Relaxed structures: AlB3N4

Shear strain was applied to AlB3N4 between [100] and [010]. The strain is the decrease of the right angle between them, in hundredths of a radian. Indices refer to the conventional cell of the ordered crystal (Pm). Only the atoms relaxed in the strained cells.

AlB3N4 (Pm), relaxed in PBEsol (VASP):
{"group": "Pm", "cell": {"a": 4.442, "b": 2.626, "c": 5.193, "beta": 96.59}, "sites": [["Al", "1a", 0.5244, 0, 0.5838], ["B", "1a", 0.0203, 0, 0.9897], ["B", "1b", 0.5323, 0.5, 0.0788], ["B", "1b", 0.9785, 0.5, 0.4555], ["N", "1a", 0.1117, 0, 0.531], ["N", "1a", 0.6716, 0, 0.9519], ["N", "1b", 0.1779, 0.5, 0.0282], ["N", "1b", 0.6483, 0.5, 0.3757]]}

AlB3N4 (Pm), +1.8% shear strain between [100] and [010], relaxed in PBEsol (VASP):
8
Lattice="4.4415 0.0402 0.0321 0.0235 2.6257 0.0002 -0.6307 -0.006 5.1544" pbc="T T T"
N 0.783 1.314 0.152
B 2.326 1.333 0.424
N 2.655 1.344 1.957
B 4.071 1.342 2.379
N 0.185 2.612 2.742
Al 1.961 0.034 3.026
N 2.382 0.025 4.927
B -0.534 -0.005 5.101

AlB3N4 (Pm), +3.6% shear strain between [100] and [010], relaxed in PBEsol (VASP):
8
Lattice="4.4415 0.0803 0.0321 0.047 2.6257 0.0003 -0.6307 -0.0121 5.1544" pbc="T T T"
N 0.794 1.316 0.155
B 2.337 1.354 0.424
N 2.668 1.375 1.955
B 4.084 1.372 2.378
N 0.209 2.599 2.745
Al 1.961 0.067 3.024
N 2.382 0.05 4.925
B -0.488 2.615 5.101

AlB3N4 (Pm), +5.4% shear strain between [100] and [010], relaxed in PBEsol (VASP):
8
Lattice="4.4415 0.1205 0.0321 0.0706 2.6257 0.0005 -0.6307 -0.0181 5.1544" pbc="T T T"
N 0.805 1.318 0.159
B 2.348 1.374 0.424
N 2.682 1.406 1.954
B 4.096 1.402 2.378
N 0.232 2.586 2.75
Al 1.96 0.101 3.023
N 2.383 0.075 4.922
B -0.465 2.609 5.099
